Relaxed structures: EuCoPdAl9

One point defect at a time was put into EuCoPdAl9: Al vacancy (2-fold site); Co-on-Al antisite (10-fold site); Pd interstitial. The perfect cell has 24 atoms. Its lattice was held, and the atoms relaxed.

A neutral Co-on-Al antisite (10-fold site) in EuCoPdAl9 (P-6m2), 24-atom cell, spin-polarized, relaxed in PBEsol (VASP):
{"group": "Amm2", "cell": {"a": 7.755, "b": 7.956, "c": 13.781}, "sites": [["Al", "2a", 0, 0, 0.7995], ["Al", "2b", 0.5, 0, 0.2202], ["Al", "2b", 0.5, 0, 0.7984], ["Al", "4c", 0.2466, 0, 0.5032], ["Al", "4d", 0, 0.1718, 0.3883], ["Al", "4d", 0, 0.2128, 0.6017], ["Al", "4e", 0.5, 0.18, 0.3966], ["Al", "4e", 0.5, 0.1944, 0.6087], ["Al", "8f", 0.2271, 0.2141, 0.2385], ["Co", "2a", 0, 0, 0.2034], ["Co", "4c", 0.258, 0, 0.3433], ["Eu", "4c", 0.2492, 0, 0.9945], ["Pd", "4c", 0.2492, 0, 0.676]]}

A neutral Pd interstitial in EuCoPdAl9 (P-6m2), 24-atom cell, spin-polarized, relaxed in PBEsol (VASP):
25
Lattice="0 0 7.7555 7.9563 0 0 -3.9781 6.8904 0" pbc="T T T"
Pd 3.904 2.241 0.078
Al 5.97 3.42 0.078
Al 2.073 3.778 0.078
Co -0.066 4.533 0.078
Pd 1.753 6.649 0.078
Eu -3.503 6.711 0.078
Al -0.623 6.754 0.078
Al 0.043 2.892 1.946
Al 5.533 1.363 1.997
Al 2.389 1.412 2.067
Al 3.996 4.032 2.108
Al -1.493 5.276 2.143
Al 1.386 5.359 2.139
Eu -0.031 0.118 3.955
Pd 3.983 2.227 3.955
Al -1.762 3.128 3.955
Al 1.946 3.458 3.955
Co -0.019 4.537 3.955
Al -0.098 6.774 3.955
Al 2.389 1.412 5.844
Al 3.996 4.032 5.803
Al -1.493 5.276 5.768
Al 1.386 5.359 5.772
Al 5.533 1.363 5.914
Al 0.043 2.892 5.964
